Crystal record: AgSi2Bi2As (Cc)

This crystal was modelled from AgGe2As3 (Cc) by replacing Ge by Si, then replacing 66.7% of the As by Bi in an ordered pattern.

How was it computed?
We optimised the atoms and lattice with plane-wave r2SCAN in VASP, keeping the symmetry. For comparison we relaxed it with PBEsol (VASP) and the machine-learned potential PET-OMAD-S.

Computing times, on virtual CPUs of a shared Intel Xeon server
Method | k-points | One run
r2SCAN (VASP) | 5×5×5 | not given
r2SCAN (GPAW) | 5×5×5 | 7 min on 8 CPUs
PBEsol (VASP) | 5×5×5 | not given
OFR2 (VASP) | 5×5×5 | not given
PET-OMAD-S | n/a | under 1 s on 1 CPU
One run is the wall time to compute the 12-atom cell from scratch, at fixed geometry with those k-points, plus any analysis of its bands, orbitals and charges, which differs between methods.

The density of states is a broadened average over interpolated bands, and can be 20% or more from the value at the Fermi level itself.

Where are the atoms?
The crystal is monoclinic, Cc (No. 9), with a = 7.329 Å, b = 13.130 Å, c = 7.364 Å, β = 108.4°. Its sites are Si 4a (0.474, 0.2502, 0.003), 4a (0.487, 0.0848, 0.481); Bi 4a (0.129, 0.4109, 0.371), 4a (0.107, 0.0782, 0.393); As 4a (0.119, 0.7272, 0.357); Ag 4a (0.032, 0.1187, 0.011).

What does the calculation predict?
Formation energy (eV/atom): r2SCAN gives 0.277, PBEsol gives 0.285, PET-OMAD-S gives 0.289
Volume per atom (Å³): r2SCAN gives 28.02, PBEsol gives 27.34, PET-OMAD-S gives 27.36
Bulk modulus (GPa): PET-OMAD-S gives 45
Density of states within 0.4 eV of E_F (states/eV per atom): r2SCAN gives 0.23, PBEsol gives 0.25

It has no band gap in r2SCAN.

What is known of its stability?
At 0 K, PET-OMAD-S finds no imaginary vibration at the zone centre. In r2SCAN it is unstable against its elements.